Relaxed structures: Ag3Cu2NiSn2

Hydrostatic pressure was applied to Ag3Cu2NiSn2. The atoms and the lattice relaxed at each pressure.

Ag3Cu2NiSn2 (R3m), unstable to distortion according to a learned potential, relaxed in r2SCAN (VASP):
{"group": "R3m", "cell": {"a": 4.485, "c": 22.435}, "sites": [["Ag", "3a", 0, 0, 0.2506], ["Ag", "3a", 0, 0, 0.6283], ["Ag", "3a", 0, 0, 0.8724], ["Cu", "3a", 0, 0, 0.1285], ["Cu", "3a", 0, 0, 0.7492], ["Ni", "3a", 0, 0, 0.3722], ["Sn", "3a", 0, 0, 0.0125], ["Sn", "3a", 0, 0, 0.4863]]}

Ag3Cu2NiSn2 (R3m), unstable to distortion according to a learned potential, relaxed in PBEsol (VASP):
{"group": "R3m", "cell": {"a": 4.454, "c": 22.151}, "sites": [["Ag", "3a", 0, 0, 0.1271], ["Ag", "3a", 0, 0, 0.3723], ["Ag", "3a", 0, 0, 0.7495], ["Cu", "3a", 0, 0, 0.2507], ["Cu", "3a", 0, 0, 0.8719], ["Ni", "3a", 0, 0, 0.6276], ["Sn", "3a", 0, 0, 0.5124], ["Sn", "3a", 0, 0, 0.9885]]}

Ag3Cu2NiSn2 (R3m), unstable to distortion according to a learned potential, relaxed in LDA (CP2K):
{"group": "R3m", "cell": {"a": 4.424, "c": 21.927}, "sites": [["Ag", "3a", 0, 0, 0.1275], ["Ag", "3a", 0, 0, 0.3716], ["Ag", "3a", 0, 0, 0.7491], ["Cu", "3a", 0, 0, 0.2507], ["Cu", "3a", 0, 0, 0.871], ["Ni", "3a", 0, 0, 0.6288], ["Sn", "3a", 0, 0, 0.5135], ["Sn", "3a", 0, 0, 0.9879]]}

Ag3Cu2NiSn2 (R3m), at 4 GPa, relaxed in r2SCAN (VASP):
{"group": "R3m", "cell": {"a": 4.442, "c": 22.103}, "sites": [["Ag", "3a", 0, 0, 0.1272], ["Ag", "3a", 0, 0, 0.3722], ["Ag", "3a", 0, 0, 0.7495], ["Cu", "3a", 0, 0, 0.2506], ["Cu", "3a", 0, 0, 0.8721], ["Ni", "3a", 0, 0, 0.6274], ["Sn", "3a", 0, 0, 0.5128], ["Sn", "3a", 0, 0, 0.9882]]}

Ag3Cu2NiSn2 (R3m), at 4 GPa, relaxed in PBEsol (VASP):
{"group": "R3m", "cell": {"a": 4.413, "c": 21.871}, "sites": [["Ag", "3a", 0, 0, 0.2504], ["Ag", "3a", 0, 0, 0.6275], ["Ag", "3a", 0, 0, 0.8731], ["Cu", "3a", 0, 0, 0.1278], ["Cu", "3a", 0, 0, 0.7494], ["Ni", "3a", 0, 0, 0.3726], ["Sn", "3a", 0, 0, 0.0111], ["Sn", "3a", 0, 0, 0.4882]]}

Ag3Cu2NiSn2 (R3m), at 4 GPa, relaxed in LDA (CP2K):
{"group": "R3m", "cell": {"a": 4.385, "c": 21.673}, "sites": [["Ag", "3a", 0, 0, 0.1273], ["Ag", "3a", 0, 0, 0.3719], ["Ag", "3a", 0, 0, 0.7493], ["Cu", "3a", 0, 0, 0.2505], ["Cu", "3a", 0, 0, 0.8715], ["Ni", "3a", 0, 0, 0.6283], ["Sn", "3a", 0, 0, 0.5128], ["Sn", "3a", 0, 0, 0.9884]]}

Ag3Cu2NiSn2 (R3m), at 8 GPa, relaxed in r2SCAN (VASP):
{"group": "R3m", "cell": {"a": 4.404, "c": 21.852}, "sites": [["Ag", "3a", 0, 0, 0.127], ["Ag", "3a", 0, 0, 0.3725], ["Ag", "3a", 0, 0, 0.7496], ["Cu", "3a", 0, 0, 0.2506], ["Cu", "3a", 0, 0, 0.8723], ["Ni", "3a", 0, 0, 0.6272], ["Sn", "3a", 0, 0, 0.5123], ["Sn", "3a", 0, 0, 0.9885]]}

Ag3Cu2NiSn2 (R3m), at 8 GPa, relaxed in PBEsol (VASP):
{"group": "R3m", "cell": {"a": 4.376, "c": 21.644}, "sites": [["Ag", "3a", 0, 0, 0.2503], ["Ag", "3a", 0, 0, 0.6273], ["Ag", "3a", 0, 0, 0.8732], ["Cu", "3a", 0, 0, 0.1276], ["Cu", "3a", 0, 0, 0.7495], ["Ni", "3a", 0, 0, 0.3728], ["Sn", "3a", 0, 0, 0.0108], ["Sn", "3a", 0, 0, 0.4885]]}

Ag3Cu2NiSn2 (R3m), at 8 GPa, relaxed in LDA (CP2K):
{"group": "R3m", "cell": {"a": 4.351, "c": 21.467}, "sites": [["Ag", "3a", 0, 0, 0.1272], ["Ag", "3a", 0, 0, 0.3721], ["Ag", "3a", 0, 0, 0.7494], ["Cu", "3a", 0, 0, 0.2505], ["Cu", "3a", 0, 0, 0.8719], ["Ni", "3a", 0, 0, 0.628], ["Sn", "3a", 0, 0, 0.5123], ["Sn", "3a", 0, 0, 0.9887]]}

Ag3Cu2NiSn2 (R3m), at 12 GPa, relaxed in r2SCAN (VASP):
{"group": "R3m", "cell": {"a": 4.371, "c": 21.641}, "sites": [["Ag", "3a", 0, 0, 0.1269], ["Ag", "3a", 0, 0, 0.3727], ["Ag", "3a", 0, 0, 0.7497], ["Cu", "3a", 0, 0, 0.2505], ["Cu", "3a", 0, 0, 0.8724], ["Ni", "3a", 0, 0, 0.6271], ["Sn", "3a", 0, 0, 0.5119], ["Sn", "3a", 0, 0, 0.9888]]}

Ag3Cu2NiSn2 (R3m), at 12 GPa, relaxed in PBEsol (VASP):
{"group": "R3m", "cell": {"a": 4.344, "c": 21.454}, "sites": [["Ag", "3a", 0, 0, 0.1267], ["Ag", "3a", 0, 0, 0.3728], ["Ag", "3a", 0, 0, 0.7498], ["Cu", "3a", 0, 0, 0.2504], ["Cu", "3a", 0, 0, 0.8726], ["Ni", "3a", 0, 0, 0.6271], ["Sn", "3a", 0, 0, 0.5112], ["Sn", "3a", 0, 0, 0.9895]]}

Ag3Cu2NiSn2 (R3m), at 12 GPa, relaxed in LDA (CP2K):
{"group": "R3m", "cell": {"a": 4.321, "c": 21.291}, "sites": [["Ag", "3a", 0, 0, 0.1271], ["Ag", "3a", 0, 0, 0.3722], ["Ag", "3a", 0, 0, 0.7495], ["Cu", "3a", 0, 0, 0.2504], ["Cu", "3a", 0, 0, 0.8722], ["Ni", "3a", 0, 0, 0.6277], ["Sn", "3a", 0, 0, 0.512], ["Sn", "3a", 0, 0, 0.989]]}

Ag3Cu2NiSn2 (R3m), at 16 GPa, relaxed in r2SCAN (VASP):
{"group": "R3m", "cell": {"a": 4.341, "c": 21.461}, "sites": [["Ag", "3a", 0, 0, 0.2503], ["Ag", "3a", 0, 0, 0.6272], ["Ag", "3a", 0, 0, 0.8732], ["Cu", "3a", 0, 0, 0.1274], ["Cu", "3a", 0, 0, 0.7495], ["Ni", "3a", 0, 0, 0.373], ["Sn", "3a", 0, 0, 0.011], ["Sn", "3a", 0, 0, 0.4884]]}

Ag3Cu2NiSn2 (R3m), at 16 GPa, relaxed in PBEsol (VASP):
{"group": "R3m", "cell": {"a": 4.315, "c": 21.288}, "sites": [["Ag", "3a", 0, 0, 0.1266], ["Ag", "3a", 0, 0, 0.3729], ["Ag", "3a", 0, 0, 0.7498], ["Cu", "3a", 0, 0, 0.2504], ["Cu", "3a", 0, 0, 0.8728], ["Ni", "3a", 0, 0, 0.627], ["Sn", "3a", 0, 0, 0.511], ["Sn", "3a", 0, 0, 0.9896]]}

Ag3Cu2NiSn2 (R3m), at 16 GPa, relaxed in LDA (CP2K):
{"group": "R3m", "cell": {"a": 4.293, "c": 21.137}, "sites": [["Ag", "3a", 0, 0, 0.127], ["Ag", "3a", 0, 0, 0.3723], ["Ag", "3a", 0, 0, 0.7496], ["Cu", "3a", 0, 0, 0.2503], ["Cu", "3a", 0, 0, 0.8724], ["Ni", "3a", 0, 0, 0.6275], ["Sn", "3a", 0, 0, 0.5117], ["Sn", "3a", 0, 0, 0.9891]]}
